Trigonal RuNi3Si8 from first principles

This crystal was derived from CoNi3Si8 (R-3m; itself made from NiSi2 by substitution) by replacing Co by Ru.

We optimised the atoms and lattice with plane-wave PBE in VASP, keeping the symmetry. We then ran LAK (VASP) on the result. For comparison we relaxed it with the machine-learned potential MACE-MPA-0.

Computing times, on virtual CPUs of a shared server
Method | k-points | One run
PBE (VASP) | 10×10×10 | 1.9 min on 6 CPUs
LAK (VASP) | 10×10×10 | 5.5 min on 12 CPUs
MACE-MPA-0 | n/a | under 1 s on 1 CPU
One run is the wall time to compute the 12-atom cell from scratch, at fixed geometry with those k-points, plus any analysis of its bands, orbitals and charges, which differs between methods.

The density of states is a broadened average over interpolated bands, and can be 20% or more from the value at the Fermi level itself. The properties listed below are for a state with no moment on Ni.

data_RuNi3Si8
_symmetry_space_group_name_H-M 'R-3m'
_symmetry_Int_Tables_number 166
_cell_length_a 3.873
_cell_length_b 3.873
_cell_length_c 38.358
_cell_angle_alpha 90
_cell_angle_beta 90
_cell_angle_gamma 120
loop_
_atom_site_label
_atom_site_fract_x
_atom_site_fract_y
_atom_site_fract_z
Si1 0 0 0.0638
Si2 0 0 0.3094
Si3 0 0 0.4382
Si4 0 0 0.1865
Ru1 0 0 0
Ni1 0 0 0.247
Ni2 0 0 0.5

Formation energy (eV/atom): PBE gives −0.347, MACE-MPA-0 gives −0.355
Volume per atom (Å³): PBE gives 13.84, MACE-MPA-0 gives 13.88
Bulk modulus (GPa): MACE-MPA-0 gives 158
Density of states within 0.4 eV of E_F (states/eV per atom): PBE gives 0.29, LAK gives 0.24

It has no band gap in PBE. The tight-binding model GFN1-xTB disagrees on the volume per atom, giving 15.24 Å³.

At 0 K, MACE-MPA-0 finds it unstable, with imaginary vibration in a supercell of 48 atoms (down to 43i cm⁻¹).